Relaxed structures: MgZn3O4

In MgZn3O4, every Zn atom was replaced by Co, Cu, Cd or Hg. Each began in the structure of MgZn3O4, and the atoms and the lattice relaxed within its symmetry.

MgCd3O4 (Pm), relaxed in PBEsol (VASP):
{"group": "Pm", "cell": {"a": 5.619, "b": 3.5, "c": 6.14, "beta": 90.27}, "sites": [["Cd", "1a", 0.5048, 0, 0.1747], ["Cd", "1a", 0.9927, 0, 0.8386], ["Cd", "1b", 0.4994, 0.5, 0.6572], ["Mg", "1b", 0.9991, 0.5, 0.3317], ["O", "1a", 0.3856, 0, 0.8379], ["O", "1a", 0.899, 0, 0.1902], ["O", "1b", 0.3489, 0.5, 0.3301], ["O", "1b", 0.8917, 0.5, 0.6397]]}
